Relaxed structures: WMo3Ru4

In WMo3Ru4, every W atom was replaced by Ti, V or Nb. Each began in the structure of WMo3Ru4, and the atoms and the lattice relaxed within its symmetry.

WMo3Ru4 (P-6m2), relaxed in PBEsol (our DFT code):
{"group": "P-6m2", "cell": {"a": 2.743, "c": 17.629}, "sites": [["Mo", "1f", "2/3", "1/3", 0.5], ["Mo", "2i", "2/3", "1/3", 0.2505], ["Ru", "2h", "1/3", "2/3", 0.126], ["Ru", "2h", "1/3", "2/3", 0.3753], ["W", "1e", "2/3", "1/3", 0]]}

WMo3Ru4 (P-6m2), relaxed in OFR2 (VASP):
{"group": "P-6m2", "cell": {"a": 2.749, "c": 17.673}, "sites": [["Mo", "1f", "2/3", "1/3", 0.5], ["Mo", "2i", "2/3", "1/3", 0.2504], ["Ru", "2h", "1/3", "2/3", 0.126], ["Ru", "2h", "1/3", "2/3", 0.3753], ["W", "1e", "2/3", "1/3", 0]]}

WMo3Ru4 (P-6m2), relaxed in HISS (our DFT code):
{"group": "P-6m2", "cell": {"a": 2.729, "c": 17.586}, "sites": [["Mo", "1f", "2/3", "1/3", 0.5], ["Mo", "2i", "2/3", "1/3", 0.2505], ["Ru", "2h", "1/3", "2/3", 0.1267], ["Ru", "2h", "1/3", "2/3", 0.3756], ["W", "1e", "2/3", "1/3", 0]]}

WMo3Ru4 (P-6m2), relaxed in HSE06 (our DFT code):
{"group": "P-6m2", "cell": {"a": 2.737, "c": 17.649}, "sites": [["Mo", "1f", "2/3", "1/3", 0.5], ["Mo", "2i", "2/3", "1/3", 0.2505], ["Ru", "2h", "1/3", "2/3", 0.1264], ["Ru", "2h", "1/3", "2/3", 0.3755], ["W", "1e", "2/3", "1/3", 0]]}

TiMo3Ru4 (P-6m2), unstable to distortion according to a learned potential, relaxed in r2SCAN (VASP):
{"group": "P-6m2", "cell": {"a": 2.782, "c": 17.465}, "sites": [["Mo", "1f", "2/3", "1/3", 0.5], ["Mo", "2i", "2/3", "1/3", 0.2474], ["Ru", "2h", "1/3", "2/3", 0.1237], ["Ru", "2h", "1/3", "2/3", 0.3737], ["Ti", "1e", "2/3", "1/3", 0]]}

TiMo3Ru4 (P-6m2), unstable to distortion according to a learned potential, relaxed in OFR2 (VASP):
{"group": "P-6m2", "cell": {"a": 2.768, "c": 17.417}, "sites": [["Mo", "1f", "2/3", "1/3", 0.5], ["Mo", "2i", "2/3", "1/3", 0.2476], ["Ru", "2h", "1/3", "2/3", 0.1243], ["Ru", "2h", "1/3", "2/3", 0.3739], ["Ti", "1e", "2/3", "1/3", 0]]}

TiMo3Ru4 (P-6m2), unstable to distortion according to a learned potential, relaxed in HISS (our DFT code):
{"group": "P-6m2", "cell": {"a": 2.756, "c": 17.24}, "sites": [["Mo", "1f", "2/3", "1/3", 0.5], ["Mo", "2i", "2/3", "1/3", 0.2467], ["Ru", "2h", "1/3", "2/3", 0.12], ["Ru", "2h", "1/3", "2/3", 0.3726], ["Ti", "1e", "2/3", "1/3", 0]]}

TiMo3Ru4 (P-6m2), unstable to distortion according to a learned potential, relaxed in HSE06 (our DFT code):
{"group": "P-6m2", "cell": {"a": 2.764, "c": 17.304}, "sites": [["Mo", "1f", "2/3", "1/3", 0.5], ["Mo", "2i", "2/3", "1/3", 0.247], ["Ru", "2h", "1/3", "2/3", 0.1216], ["Ru", "2h", "1/3", "2/3", 0.3731], ["Ti", "1e", "2/3", "1/3", 0]]}

VMo3Ru4 (P-6m2), spin-polarized, relaxed in r2SCAN (VASP):
{"group": "P-6m2", "cell": {"a": 2.757, "c": 17.457}, "sites": [["Mo", "1f", "2/3", "1/3", 0.5], ["Mo", "2i", "2/3", "1/3", 0.246], ["Ru", "2h", "1/3", "2/3", 0.1192], ["Ru", "2h", "1/3", "2/3", 0.3727], ["V", "1e", "2/3", "1/3", 0]]}

VMo3Ru4 (P-6m2), spin-polarized, relaxed in OFR2 (VASP):
{"group": "P-6m2", "cell": {"a": 2.744, "c": 17.389}, "sites": [["Mo", "1f", "2/3", "1/3", 0.5], ["Mo", "2i", "2/3", "1/3", 0.2461], ["Ru", "2h", "1/3", "2/3", 0.1192], ["Ru", "2h", "1/3", "2/3", 0.3727], ["V", "1e", "2/3", "1/3", 0]]}

VMo3Ru4 (P-6m2), spin-polarized, relaxed in HISS (our DFT code) (doubtful):
{"group": "P-6m2", "cell": {"a": 2.737, "c": 17.241}, "sites": [["Mo", "1f", "2/3", "1/3", 0.5], ["Mo", "2i", "2/3", "1/3", 0.2459], ["Ru", "2h", "1/3", "2/3", 0.1201], ["Ru", "2h", "1/3", "2/3", 0.3726], ["V", "1e", "2/3", "1/3", 0]]}

VMo3Ru4 (P-6m2), spin-polarized, relaxed in HSE06 (our DFT code) (doubtful):
{"group": "P-6m2", "cell": {"a": 2.736, "c": 17.358}, "sites": [["Mo", "1f", "2/3", "1/3", 0.5], ["Mo", "2i", "2/3", "1/3", 0.2463], ["Ru", "2h", "1/3", "2/3", 0.1195], ["Ru", "2h", "1/3", "2/3", 0.3729], ["V", "1e", "2/3", "1/3", 0]]}

NbMo3Ru4 (P-6m2), relaxed in PBEsol (our DFT code):
{"group": "P-6m2", "cell": {"a": 2.755, "c": 17.723}, "sites": [["Mo", "1f", "2/3", "1/3", 0.5], ["Mo", "2i", "2/3", "1/3", 0.252], ["Nb", "1e", "2/3", "1/3", 0], ["Ru", "2h", "1/3", "2/3", 0.1318], ["Ru", "2h", "1/3", "2/3", 0.3768]]}

NbMo3Ru4 (P-6m2), relaxed in r2SCAN (VASP):
{"group": "P-6m2", "cell": {"a": 2.774, "c": 17.838}, "sites": [["Mo", "1f", "2/3", "1/3", 0.5], ["Mo", "2i", "2/3", "1/3", 0.2519], ["Nb", "1e", "2/3", "1/3", 0], ["Ru", "2h", "1/3", "2/3", 0.1318], ["Ru", "2h", "1/3", "2/3", 0.3768]]}

NbMo3Ru4 (P-6m2), relaxed in OFR2 (VASP):
{"group": "P-6m2", "cell": {"a": 2.762, "c": 17.757}, "sites": [["Mo", "1f", "2/3", "1/3", 0.5], ["Mo", "2i", "2/3", "1/3", 0.252], ["Nb", "1e", "2/3", "1/3", 0], ["Ru", "2h", "1/3", "2/3", 0.1318], ["Ru", "2h", "1/3", "2/3", 0.3768]]}

NbMo3Ru4 (P-6m2), relaxed in HISS (our DFT code):
{"group": "P-6m2", "cell": {"a": 2.746, "c": 17.656}, "sites": [["Mo", "1f", "2/3", "1/3", 0.5], ["Mo", "2i", "2/3", "1/3", 0.2519], ["Nb", "1e", "2/3", "1/3", 0], ["Ru", "2h", "1/3", "2/3", 0.1331], ["Ru", "2h", "1/3", "2/3", 0.3777]]}

NbMo3Ru4 (P-6m2), relaxed in HSE06 (our DFT code):
{"group": "P-6m2", "cell": {"a": 2.753, "c": 17.727}, "sites": [["Mo", "1f", "2/3", "1/3", 0.5], ["Mo", "2i", "2/3", "1/3", 0.2519], ["Nb", "1e", "2/3", "1/3", 0], ["Ru", "2h", "1/3", "2/3", 0.1329], ["Ru", "2h", "1/3", "2/3", 0.3775]]}
